Relaxed structures: Ba2YNbO6

In Ba2YNbO6, every Y atom was replaced by Sc or In. Each began in the structure of Ba2YNbO6, and the atoms and the lattice relaxed within its symmetry.

Ba2InNbO6 (P4/mmm), unstable to distortion according to a learned potential, relaxed in PBE (Quantum ESPRESSO):
{"group": "P4/mmm", "cell": {"a": 4.17, "c": 8.523}, "sites": [["Ba", "2h", 0.5, 0.5, 0.2674], ["In", "1b", 0, 0, 0.5], ["Nb", "1a", 0, 0, 0], ["O", "2e", 0, 0.5, 0.5], ["O", "2f", 0, 0.5, 0], ["O", "2g", 0, 0, 0.2277]]}

Ba2ScNbO6 (P4/mmm), held on the lattice of Ba2YNbO6, relaxed in PBE (Quantum ESPRESSO):
{"group": "P4/mmm", "cell": {"a": 4.277, "c": 8.525}, "sites": [["Ba", "2h", 0.5, 0.5, 0.269], ["Nb", "1a", 0, 0, 0], ["O", "2e", 0, 0.5, 0.5], ["O", "2f", 0, 0.5, 0], ["O", "2g", 0, 0, 0.2299], ["Sc", "1b", 0, 0, 0.5]]}
